Relaxed structures: MgCdHg2Te4

In MgCdHg2Te4, every Hg atom was replaced by Be or Zn. Each began in the structure of MgCdHg2Te4, and the atoms and the lattice relaxed within its symmetry.

MgCdHg2Te4 (P3m1), relaxed in HSE06 (VASP):
{"group": "P3m1", "cell": {"a": 4.624, "c": 15.109}, "sites": [["Cd", "1c", "2/3", "1/3", 0.9982], ["Hg", "1a", 0, 0, 0.2502], ["Hg", "1c", "2/3", "1/3", 0.5024], ["Mg", "1a", 0, 0, 0.7483], ["Te", "1a", 0, 0, 0.4387], ["Te", "1a", 0, 0, 0.9341], ["Te", "1c", "2/3", "1/3", 0.1869], ["Te", "1c", "2/3", "1/3", 0.6911]]}

MgCdHg2Te4 (P3m1), relaxed in PBEsol (VASP):
{"group": "P3m1", "cell": {"a": 4.593, "c": 14.998}, "sites": [["Cd", "1c", "2/3", "1/3", 0.9985], ["Hg", "1a", 0, 0, 0.2498], ["Hg", "1c", "2/3", "1/3", 0.502], ["Mg", "1a", 0, 0, 0.7487], ["Te", "1a", 0, 0, 0.4382], ["Te", "1a", 0, 0, 0.9355], ["Te", "1c", "2/3", "1/3", 0.1866], ["Te", "1c", "2/3", "1/3", 0.6908]]}

MgCdHg2Te4 (P3m1), relaxed in HSE12 (VASP):
{"group": "P3m1", "cell": {"a": 4.613, "c": 15.071}, "sites": [["Cd", "1c", "2/3", "1/3", 0.9983], ["Hg", "1a", 0, 0, 0.2504], ["Hg", "1c", "2/3", "1/3", 0.5023], ["Mg", "1a", 0, 0, 0.7482], ["Te", "1a", 0, 0, 0.4387], ["Te", "1a", 0, 0, 0.9341], ["Te", "1c", "2/3", "1/3", 0.1871], ["Te", "1c", "2/3", "1/3", 0.6908]]}

MgCdBe2Te4 (P3m1), relaxed in PBEsol (VASP):
{"group": "P3m1", "cell": {"a": 4.215, "c": 14.352}, "sites": [["Be", "1a", 0, 0, 0.265], ["Be", "1c", "2/3", "1/3", 0.4874], ["Cd", "1c", "2/3", "1/3", 0.0207], ["Mg", "1a", 0, 0, 0.7394], ["Te", "1a", 0, 0, 0.4355], ["Te", "1a", 0, 0, 0.9316], ["Te", "1c", "2/3", "1/3", 0.2141], ["Te", "1c", "2/3", "1/3", 0.6562]]}

MgCdBe2Te4 (P3m1), relaxed in r2SCAN (VASP):
{"group": "P3m1", "cell": {"a": 4.258, "c": 14.432}, "sites": [["Be", "1a", 0, 0, 0.2654], ["Be", "1c", "2/3", "1/3", 0.4892], ["Cd", "1c", "2/3", "1/3", 0.0191], ["Mg", "1a", 0, 0, 0.7387], ["Te", "1a", 0, 0, 0.436], ["Te", "1a", 0, 0, 0.9301], ["Te", "1c", "2/3", "1/3", 0.2131], ["Te", "1c", "2/3", "1/3", 0.6583]]}

MgCdBe2Te4 (P3m1), relaxed in HSE12 (VASP):
{"group": "P3m1", "cell": {"a": 4.236, "c": 14.378}, "sites": [["Be", "1a", 0, 0, 0.266], ["Be", "1c", "2/3", "1/3", 0.4885], ["Cd", "1c", "2/3", "1/3", 0.0196], ["Mg", "1a", 0, 0, 0.7384], ["Te", "1a", 0, 0, 0.436], ["Te", "1a", 0, 0, 0.9302], ["Te", "1c", "2/3", "1/3", 0.2141], ["Te", "1c", "2/3", "1/3", 0.6573]]}

MgCdZn2Te4 (P3m1), relaxed in HSE06 (VASP):
{"group": "P3m1", "cell": {"a": 4.457, "c": 14.739}, "sites": [["Cd", "1c", "2/3", "1/3", 0.0078], ["Mg", "1a", 0, 0, 0.7435], ["Te", "1a", 0, 0, 0.4381], ["Te", "1a", 0, 0, 0.9329], ["Te", "1c", "2/3", "1/3", 0.1998], ["Te", "1c", "2/3", "1/3", 0.676], ["Zn", "1a", 0, 0, 0.2568], ["Zn", "1c", "2/3", "1/3", 0.4951]]}

MgCdZn2Te4 (P3m1), relaxed in PBEsol (VASP):
{"group": "P3m1", "cell": {"a": 4.409, "c": 14.635}, "sites": [["Cd", "1c", "2/3", "1/3", 0.0095], ["Mg", "1a", 0, 0, 0.744], ["Te", "1a", 0, 0, 0.4374], ["Te", "1a", 0, 0, 0.934], ["Te", "1c", "2/3", "1/3", 0.2007], ["Te", "1c", "2/3", "1/3", 0.6737], ["Zn", "1a", 0, 0, 0.2568], ["Zn", "1c", "2/3", "1/3", 0.4938]]}

MgCdZn2Te4 (P3m1), relaxed in HSE12 (VASP):
{"group": "P3m1", "cell": {"a": 4.449, "c": 14.71}, "sites": [["Cd", "1c", "2/3", "1/3", 0.0077], ["Mg", "1a", 0, 0, 0.7436], ["Te", "1a", 0, 0, 0.4381], ["Te", "1a", 0, 0, 0.9329], ["Te", "1c", "2/3", "1/3", 0.1998], ["Te", "1c", "2/3", "1/3", 0.6761], ["Zn", "1a", 0, 0, 0.2567], ["Zn", "1c", "2/3", "1/3", 0.4951]]}
